Relaxed structures: Pd5B

In Pd5B, every Pd atom was replaced by Ni or Pt. Each began in the structure of Pd5B, and the atoms and the lattice relaxed within its symmetry.

Ni5B (I4/mmm), held on the lattice of Pd5B, spin-polarized, relaxed in PBE (VASP):
{"group": "I4/mmm", "cell": {"a": 3.113, "c": 17.691}, "sites": [["B", "2a", 0, 0, 0], ["Ni", "2b", 0, 0, 0.5], ["Ni", "4e", 0, 0, 0.1109], ["Ni", "4e", 0, 0, 0.2889]]}
